Relaxed structures: Nb3Sb

A uniaxial stress strained Nb3Sb along [001]. Positive strain is tensile. The atoms and the rest of the lattice relaxed, so that the only stress is the imposed one.

Nb3Sb (Pm-3n), relaxed in TPSS (VASP):
{"group": "Pm-3n", "cell": {"a": 5.286}, "sites": [["Nb", "6c", 0, 0.5, 0.25], ["Sb", "2a", 0, 0, 0]]}

Nb3Sb (Pm-3n), -2% uniaxial strain along [001], relaxed in r2SCAN (VASP):
{"group": "P4_2/mmc", "cell": {"a": 5.303, "c": 5.172}, "sites": [["Nb", "2e", 0, 0, 0.25], ["Nb", "4k", 0.2511, 0.5, 0.5], ["Sb", "2c", 0, 0.5, 0]]}

Nb3Sb (Pm-3n), -2% uniaxial strain along [001], relaxed in PBEsol (VASP):
{"group": "P4_2/mmc", "cell": {"a": 5.26, "c": 5.13}, "sites": [["Nb", "2e", 0, 0, 0.25], ["Nb", "4k", 0.2511, 0.5, 0.5], ["Sb", "2c", 0, 0.5, 0]]}

Nb3Sb (Pm-3n), -1% uniaxial strain along [001], relaxed in r2SCAN (VASP):
{"group": "P4_2/mmc", "cell": {"a": 5.29, "c": 5.225}, "sites": [["Nb", "2e", 0, 0, 0.25], ["Nb", "4k", 0.2506, 0.5, 0.5], ["Sb", "2c", 0, 0.5, 0]]}

Nb3Sb (Pm-3n), -1% uniaxial strain along [001], relaxed in PBEsol (VASP):
{"group": "P4_2/mmc", "cell": {"a": 5.247, "c": 5.182}, "sites": [["Nb", "2e", 0, 0, 0.25], ["Nb", "4k", 0.2505, 0.5, 0.5], ["Sb", "2c", 0, 0.5, 0]]}

Nb3Sb (Pm-3n), +1% uniaxial strain along [001], relaxed in r2SCAN (VASP):
{"group": "P4_2/mmc", "cell": {"a": 5.266, "c": 5.331}, "sites": [["Nb", "2e", 0, 0, 0.25], ["Nb", "4k", 0.2494, 0.5, 0.5], ["Sb", "2c", 0, 0.5, 0]]}

Nb3Sb (Pm-3n), +1% uniaxial strain along [001], relaxed in PBEsol (VASP):
{"group": "P4_2/mmc", "cell": {"a": 5.222, "c": 5.287}, "sites": [["Nb", "2e", 0, 0, 0.25], ["Nb", "4k", 0.2495, 0.5, 0.5], ["Sb", "2c", 0, 0.5, 0]]}

Nb3Sb (Pm-3n), +2% uniaxial strain along [001], relaxed in r2SCAN (VASP):
{"group": "P4_2/mmc", "cell": {"a": 5.254, "c": 5.383}, "sites": [["Nb", "2e", 0, 0, 0.25], ["Nb", "4k", 0.2488, 0.5, 0.5], ["Sb", "2c", 0, 0.5, 0]]}

Nb3Sb (Pm-3n), +2% uniaxial strain along [001], relaxed in PBEsol (VASP):
{"group": "P4_2/mmc", "cell": {"a": 5.21, "c": 5.339}, "sites": [["Nb", "2e", 0, 0, 0.25], ["Nb", "4k", 0.2489, 0.5, 0.5], ["Sb", "2c", 0, 0.5, 0]]}

Nb3Sb (Pm-3n), +2% uniaxial strain along [001], relaxed in TPSS (VASP):
{"group": "P4_2/mmc", "cell": {"a": 5.263, "c": 5.392}, "sites": [["Nb", "2e", 0, 0, 0.25], ["Nb", "4k", 0.2491, 0.5, 0.5], ["Sb", "2c", 0, 0.5, 0]]}

Nb3Sb (Pm-3n), +2% uniaxial strain along [001], other dimensions held, relaxed in r2SCAN (VASP):
{"group": "P4_2/mmc", "cell": {"a": 5.278, "c": 5.383}, "sites": [["Nb", "2e", 0, 0, 0.25], ["Nb", "4k", 0.249, 0.5, 0.5], ["Sb", "2c", 0, 0.5, 0]]}

Nb3Sb (Pm-3n), +2% uniaxial strain along [001], other dimensions held, relaxed in PBEsol (VASP):
{"group": "P4_2/mmc", "cell": {"a": 5.235, "c": 5.339}, "sites": [["Nb", "2e", 0, 0, 0.25], ["Nb", "4k", 0.2491, 0.5, 0.5], ["Sb", "2c", 0, 0.5, 0]]}
